ScIr3Al2 (P4/mmm)

The starting structure is a calculated one from the Alexandria database (agm003438725).

How was it computed?
Structure relaxed by r2SCAN in our DFT code. Relaxed separately: PBEsol (our DFT code).

Computing times, on virtual CPUs of a shared AMD EPYC server
Method | k-points | One run
r2SCAN (our DFT code) | 13×13×4 | 39 s on 1 CPU
r2SCAN (VASP) | 13×13×4 | not given
PBEsol (our DFT code) | 13×13×4 | 25 s on 1 CPU
rSCAN (GPAW) | 13×13×4 | not given
OFR2 (VASP) | 13×13×4 | not given
HSE06 (our DFT code) | 11×11×3 | 31 s on 4 CPUs
HISS (our DFT code) | 11×11×3 | 33 s on 4 CPUs
RPA@r2SCAN (VASP) | n/a | not given
One run is the wall time to compute the 6-atom cell from scratch, at fixed geometry with those k-points, plus any analysis of its bands, orbitals and charges, which differs between methods. The RPA's time for a cell covers about twenty starts of its program, on the primitive cell and several k-meshes, which count as one run.

The plasma energy is the unscreened one, from the bands' slopes on the Fermi surface, which was sampled on a fine grid of its own, and not on the k-mesh. It is not the plasmon's energy, which is shifted by transitions between bands. Among metals that have been measured, Drude fits to optical data mostly come within 10% of such values for simple and noble metals. They are up to about 40% lower for transition metals and their compounds, and lower still for strongly correlated ones. The mean over directions is a root mean square. Spin-orbit coupling can matter with Ir: in tests on metals with 5d elements, it lowered the plasma energy by 5% typically and 17% at most. The product ρλ of resistivity and mean free path follows from the Fermi surface alone, which was sampled on a fine grid of its own, and not on the k-mesh. It assumes one mean free path λ for all electrons, and gives neither ρ nor λ by itself. The smaller it is, the less resistivity a thin film's or wire's surfaces add. As a guide to real films it is rough: among metals that have been measured, fits to resistivity against thickness match it for some, and are larger for most, at times tenfold. The mean over directions is a harmonic one. Spin-orbit coupling can matter with Ir: in tests on W and Pt, it raised ρλ by 10 to 25%.

Where are the atoms?
The crystal is tetragonal (P4/mmm). Its primitive cell in extended XYZ format, in Å:
6
Lattice="3.0504 0 0 0 3.0504 0 0 0 9.3086" pbc="T T T"
Al 0 0 3.153
Al 0 0 6.155
Sc 0 0 0
Ir 1.525 1.525 4.654
Ir 1.525 1.525 1.706
Ir 1.525 1.525 7.603

What is known of its stability?
At 0 K, PBEsol finds no imaginary vibration in a supercell of 192 atoms. The RPA's numerical error is about 5 meV per atom in a crystal with a clear gap and 15 in one without, or at times three times that, so it doesn't resolve smaller differences. In RPA@r2SCAN (VASP), at the r2SCAN geometry, this crystal's formation energy from the elements is −1.005 eV/atom.

What does the calculation predict?
Property | Method and value
Formation energy (eV/atom) | r2SCAN gives −1.047, PBEsol gives −0.936
Volume per atom (Å³) | r2SCAN gives 14.44, PBEsol gives 14.29
Drude plasma energy (mean over directions), in eV | r2SCAN gives 3.68, PBEsol gives 3.57
Resistivity times mean free path, ρλ (mean over directions), in 10⁻¹⁶ Ω m² | r2SCAN gives 26.2, PBEsol gives 25.7

It has no band gap in r2SCAN. It has none in HSE06 or HISS either. In VASP, r2SCAN gives a Drude plasma energy (mean over directions) of 3.80 eV.